Crystal record: Ca4Ga3Ge (Pmm2)

Ca4Ga3Ge was built from Sr4Ga3Ge (Pmm2) by replacing Sr by Ca.

The geometry is from r2SCAN (VASP, 500 eV cutoff) under symmetry constraints. Values from PBEsol (VASP) and the machine-learned potential SevenNet-0 follow a separate relaxation.

Computing times, on virtual CPUs of a shared Intel Xeon server
Method | k-points | One run
r2SCAN (VASP) | 8×8×3 | not given
r2SCAN (GPAW) | 8×8×3 | 6.4 min on 6 CPUs
PBEsol (VASP) | 8×8×3 | not given
LAK (VASP) | 8×8×3 | not given
SevenNet-0 | n/a | under 1 s on 1 CPU
One run is the wall time to compute the 8-atom cell from scratch, at fixed geometry with those k-points, plus any analysis of its bands, orbitals and charges, which differs between methods.

The density of states is a broadened average over interpolated bands, and can be 20% or more from the value at the Fermi level itself.

Property | r2SCAN | PBEsol | SevenNet-0
Formation energy (eV/atom) | −0.606 | −0.546 | −0.550
Volume per atom (Å³) | 25.96 | 25.16 | 26.32
Bulk modulus (GPa) | n/a | n/a | 37
Density of states at E_F (states/eV per atom) | 0.55 | 0.60 | n/a

It has no band gap in r2SCAN, and the states at the Fermi level are mainly Ga p and Ca d. mBEEF in the program VASP has no result, as its relaxation didn't settle in 14 steps.

At 0 K, SevenNet-0 finds no imaginary vibration in a supercell of 32 atoms.

The crystal is orthorhombic, Pmm2 (No. 25), with a = 4.215 Å, b = 4.443 Å, c = 11.088 Å. Its sites are Ga 1a (0, 0, 0.7046), 1b (0, 1/2, 0.2074), 1c (1/2, 0, 0.5763); Ge 1d (1/2, 1/2, 0.0685); Ca 1a (0, 0, 0.9992), 1b (0, 1/2, 0.4980), 1c (1/2, 0, 0.2784), 1d (1/2, 1/2, 0.7834).